Relaxed structures: HfTa5Mo6

Films of HfTa5Mo6 with (001) faces were cut to different thicknesses. Each has the bulk's composition, and bare surfaces. Indices refer to the conventional cell of the ordered crystal (Immm). On the cubic axes of the simpler crystal in which Hf and Ta aren't told apart, (001) is of the type {110}. The in-plane lattice was held at the bulk's, and all atoms relaxed.

HfTa5Mo6 (Immm), relaxed in PBEsol:
{"group": "Immm", "cell": {"a": 4.537, "b": 6.416, "c": 13.611}, "sites": [["Hf", "2a", 0, 0, 0], ["Mo", "4h", 0, 0.2455, 0.5], ["Mo", "8l", 0, 0.2523, 0.1684], ["Ta", "2d", 0, 0.5, 0], ["Ta", "4i", 0, 0, 0.3332], ["Ta", "4j", 0, 0.5, 0.3331]]}

The (001) surface of HfTa5Mo6 (Immm), 6.8 Å film, relaxed in r2SCAN:
12
Lattice="6.4609 0 0 0 4.5652 0 0 0 17.5806" pbc="T T F"
Mo 1.587 2.283 6.484
Mo 4.874 2.283 6.484
Ta 0 0 6.572
Ta 3.23 0 6.581
Mo 1.594 0 8.79
Mo 4.867 0 8.79
Ta 0 2.283 8.79
Hf 3.23 2.283 8.79
Ta 0 0 11.008
Ta 3.23 0 11
Mo 1.587 2.283 11.097
Mo 4.874 2.283 11.097

The (001) surface of HfTa5Mo6 (Immm), 6.8 Å film, relaxed in PBEsol:
12
Lattice="6.4162 0 0 0 4.537 0 0 0 17.5806" pbc="T T F"
Mo 1.577 2.269 6.517
Mo 4.839 2.269 6.517
Ta 0 0 6.577
Ta 3.208 0 6.582
Mo 1.584 0 8.79
Mo 4.832 0 8.79
Ta 0 2.269 8.79
Hf 3.208 2.269 8.79
Ta 0 0 11.003
Ta 3.208 0 10.999
Mo 1.577 2.269 11.064
Mo 4.839 2.269 11.064

The (001) surface of HfTa5Mo6 (Immm), 13.6 Å film, relaxed in r2SCAN:
24
Lattice="6.4609 0 0 0 4.5652 0 0 0 24.3791" pbc="T T F"
Mo 1.586 2.283 6.475
Mo 4.875 2.283 6.475
Ta 0 0 6.565
Ta 3.23 0 6.578
Mo 1.59 0 8.752
Mo 4.871 0 8.752
Ta 0 2.283 8.757
Hf 3.23 2.283 8.76
Ta 0 0 11.06
Ta 3.23 0 11.06
Mo 1.604 2.283 11.075
Mo 4.857 2.283 11.075
Mo 1.627 0 13.304
Mo 4.834 0 13.304
Ta 0 2.283 13.319
Ta 3.23 2.283 13.319
Hf 0 0 15.619
Ta 3.23 0 15.623
Mo 1.641 2.283 15.627
Mo 4.82 2.283 15.627
Ta 0 2.283 17.801
Ta 3.23 2.283 17.815
Mo 1.644 0 17.904
Mo 4.816 0 17.904

The (001) surface of HfTa5Mo6 (Immm), 13.6 Å film, relaxed in PBEsol:
24
Lattice="6.4162 0 0 0 4.537 0 0 0 24.3791" pbc="T T F"
Mo 1.577 2.269 6.522
Mo 4.839 2.269 6.522
Ta 0 0 6.589
Ta 3.208 0 6.601
Mo 1.581 0 8.773
Mo 4.835 0 8.773
Ta 0 2.269 8.778
Hf 3.208 2.269 8.782
Ta 0 0 11.065
Ta 3.208 0 11.068
Mo 1.593 2.269 11.078
Mo 4.823 2.269 11.078
Mo 1.615 0 13.301
Mo 4.801 0 13.301
Ta 0 2.269 13.311
Ta 3.208 2.269 13.315
Hf 0 0 15.597
Ta 3.208 0 15.601
Mo 1.627 2.269 15.606
Mo 4.789 2.269 15.606
Ta 0 2.269 17.778
Ta 3.208 2.269 17.79
Mo 1.631 0 17.857
Mo 4.785 0 17.857

The (001) surface of HfTa5Mo6 (Immm), 20.4 Å film, relaxed in r2SCAN:
36
Lattice="6.4609 0 0 0 4.5652 0 0 0 31.1776" pbc="T T F"
Mo 1.587 2.283 6.445
Mo 4.874 2.283 6.445
Ta 0 0 6.535
Ta 3.23 0 6.55
Mo 1.59 0 8.721
Mo 4.871 0 8.721
Ta 0 2.283 8.726
Hf 3.23 2.283 8.73
Ta 0 0 11.024
Ta 3.23 0 11.026
Mo 1.602 2.283 11.045
Mo 4.859 2.283 11.045
Mo 1.629 0 13.278
Mo 4.831 0 13.278
Ta 0 2.283 13.295
Ta 3.23 2.283 13.294
Hf 0 0 15.589
Ta 3.23 0 15.589
Mo 1.649 2.283 15.589
Mo 4.812 2.283 15.589
Mo 1.629 0 17.9
Mo 4.831 0 17.9
Ta 0 2.283 17.882
Ta 3.23 2.283 17.884
Mo 1.602 2.283 20.133
Mo 4.859 2.283 20.133
Ta 0 0 20.153
Ta 3.23 0 20.152
Hf 3.23 2.283 22.447
Mo 1.59 0 22.457
Mo 4.871 0 22.457
Ta 0 2.283 22.451
Ta 0 0 24.642
Ta 3.23 0 24.628
Mo 1.587 2.283 24.733
Mo 4.874 2.283 24.733

The (001) surface of HfTa5Mo6 (Immm), 20.4 Å film, relaxed in PBEsol:
36
Lattice="6.4162 0 0 0 4.537 0 0 0 31.1776" pbc="T T F"
Mo 1.578 2.269 6.52
Mo 4.838 2.269 6.52
Ta 0 0 6.585
Ta 3.208 0 6.597
Mo 1.581 0 8.764
Mo 4.835 0 8.764
Ta 0 2.269 8.771
Hf 3.208 2.269 8.777
Ta 0 0 11.052
Ta 3.208 0 11.058
Mo 1.592 2.269 11.071
Mo 4.824 2.269 11.071
Mo 1.617 0 13.295
Mo 4.799 0 13.295
Ta 0 2.269 13.309
Ta 3.208 2.269 13.31
Hf 0 0 15.589
Ta 3.208 0 15.589
Mo 1.635 2.269 15.589
Mo 4.781 2.269 15.589
Mo 1.617 0 17.883
Mo 4.799 0 17.883
Ta 0 2.269 17.869
Ta 3.208 2.269 17.867
Ta 0 0 20.126
Ta 3.208 0 20.12
Mo 1.592 2.269 20.106
Mo 4.824 2.269 20.106
Mo 1.581 0 22.413
Mo 4.835 0 22.413
Ta 0 2.269 22.406
Hf 3.208 2.269 22.401
Ta 0 0 24.593
Ta 3.208 0 24.58
Mo 1.578 2.269 24.658
Mo 4.838 2.269 24.658
